Relaxed structures: Ni3Sn4

In Ni3Sn4, every Sn atom was replaced by Sb or Pb. Each began in the structure of Ni3Sn4, and the atoms and the lattice relaxed within its symmetry.

Ni3Sn4 (C2/m), relaxed in N12 (VASP):
{"group": "C2/m", "cell": {"a": 12.106, "b": 4.005, "c": 5.19, "beta": 105.63}, "sites": [["Ni", "2a", 0, 0, 0], ["Ni", "4i", 0.2165, 0, 0.3354], ["Sn", "4i", 0.0727, 0.5, 0.3103], ["Sn", "4i", 0.169, 0, 0.8087]]}

Ni3Sb4 (C2/m), relaxed in r2SCAN (VASP):
{"group": "C2/m", "cell": {"a": 12.31, "b": 4.012, "c": 5.476, "beta": 105.15}, "sites": [["Ni", "2a", 0, 0, 0], ["Ni", "4i", 0.2261, 0, 0.3244], ["Sb", "4i", 0.0756, 0.5, 0.3111], ["Sb", "4i", 0.1712, 0, 0.8195]]}

Ni3Sb4 (C2/m), relaxed in N12 (VASP):
{"group": "C2/m", "cell": {"a": 12.086, "b": 3.973, "c": 5.391, "beta": 106.02}, "sites": [["Ni", "2a", 0, 0, 0], ["Ni", "4i", 0.2231, 0, 0.3256], ["Sb", "4i", 0.0745, 0.5, 0.3083], ["Sb", "4i", 0.1693, 0, 0.8138]]}

Ni3Pb4 (C2/m), relaxed in PBEsol (VASP):
{"group": "C2/m", "cell": {"a": 12.614, "b": 4.145, "c": 5.427, "beta": 105.31}, "sites": [["Ni", "2a", 0, 0, 0], ["Ni", "4i", 0.2197, 0, 0.3398], ["Pb", "4i", 0.0763, 0.5, 0.3075], ["Pb", "4i", 0.1677, 0, 0.8099]]}

Ni3Pb4 (C2/m), relaxed in N12 (VASP):
{"group": "C2/m", "cell": {"a": 12.661, "b": 4.148, "c": 5.473, "beta": 105.92}, "sites": [["Ni", "2a", 0, 0, 0], ["Ni", "4i", 0.2208, 0, 0.3399], ["Pb", "4i", 0.0775, 0.5, 0.3038], ["Pb", "4i", 0.1652, 0, 0.8075]]}

Ni3Pb4 (C2/m), held on the lattice of Ni3Sn4, relaxed in r2SCAN (VASP):
{"group": "C2/m", "cell": {"a": 12.19, "b": 4.06, "c": 5.205, "beta": 105.09}, "sites": [["Ni", "2a", 0, 0, 0], ["Ni", "4i", 0.2167, 0, 0.3373], ["Pb", "4i", 0.0734, 0.5, 0.3096], ["Pb", "4i", 0.1687, 0, 0.8082]]}

Ni3Pb4 (C2/m), held on the lattice of Ni3Sn4, relaxed in PBEsol (VASP):
{"group": "C2/m", "cell": {"a": 12.117, "b": 4.034, "c": 5.187, "beta": 105.29}, "sites": [["Ni", "2a", 0, 0, 0], ["Ni", "4i", 0.217, 0, 0.3369], ["Pb", "4i", 0.0732, 0.5, 0.3091], ["Pb", "4i", 0.1682, 0, 0.8071]]}

Ni3Pb4 (C2/m), held on the lattice of Ni3Sn4, relaxed in N12 (VASP):
{"group": "C2/m", "cell": {"a": 12.106, "b": 4.006, "c": 5.19, "beta": 105.65}, "sites": [["Ni", "2a", 0, 0, 0], ["Ni", "4i", 0.2177, 0, 0.3365], ["Pb", "4i", 0.0737, 0.5, 0.3071], ["Pb", "4i", 0.1662, 0, 0.8052]]}
